Relaxed structures: Na2MgGeO4

Biaxial strain was applied to Na2MgGeO4 in the (001) plane. Positive strain is tensile. Indices refer to the conventional cell of the ordered crystal (C2/m). The atoms and the rest of the lattice relaxed, so that the only stress is the imposed one.

Na2MgGeO4 (C2/m), -3% biaxial strain in the (001) plane, relaxed in PBEsol (VASP):
{"group": "C2/m", "cell": {"a": 10.485, "b": 2.899, "c": 5.242, "beta": 99.71}, "sites": [["Ge", "2a", 0, 0, 0], ["Mg", "2d", 0, 0.5, 0.5], ["Na", "4i", 0.2467, 0, 0.7423], ["O", "4i", 0.0987, 0, 0.3389], ["O", "4i", 0.102, 0.5, 0.8849]]}

Na2MgGeO4 (C2/m), -1.5% biaxial strain in the (001) plane, relaxed in PBEsol (VASP):
{"group": "C2/m", "cell": {"a": 10.648, "b": 2.944, "c": 5.207, "beta": 99.84}, "sites": [["Ge", "2a", 0, 0, 0], ["Mg", "2d", 0, 0.5, 0.5], ["Na", "4i", 0.2473, 0, 0.7434], ["O", "4i", 0.0983, 0, 0.3391], ["O", "4i", 0.1006, 0.5, 0.8838]]}

Na2MgGeO4 (C2/m), +1.5% biaxial strain in the (001) plane, relaxed in PBEsol (VASP):
{"group": "C2/m", "cell": {"a": 10.972, "b": 3.034, "c": 5.151, "beta": 100.46}, "sites": [["Ge", "2a", 0, 0, 0], ["Mg", "2d", 0, 0.5, 0.5], ["Na", "4i", 0.2481, 0, 0.7447], ["O", "4i", 0.0971, 0, 0.3403], ["O", "4i", 0.0981, 0.5, 0.8833]]}

Na2MgGeO4 (C2/m), +3% biaxial strain in the (001) plane, relaxed in PBEsol (VASP):
{"group": "C2/m", "cell": {"a": 11.134, "b": 3.079, "c": 5.129, "beta": 100.94}, "sites": [["Ge", "2a", 0, 0, 0], ["Mg", "2d", 0, 0.5, 0.5], ["Na", "4i", 0.2485, 0, 0.745], ["O", "4i", 0.0965, 0, 0.3414], ["O", "4i", 0.097, 0.5, 0.8839]]}

Na2MgGeO4 (C2/m), +3% biaxial strain in the (001) plane, other dimensions held, relaxed in PBEsol (VASP):
{"group": "C2/m", "cell": {"a": 11.134, "b": 3.079, "c": 5.182, "beta": 100.39}, "sites": [["Ge", "2a", 0, 0, 0], ["Mg", "2d", 0, 0.5, 0.5], ["Na", "4i", 0.2493, 0, 0.7463], ["O", "4i", 0.0958, 0, 0.3384], ["O", "4i", 0.0969, 0.5, 0.8828]]}
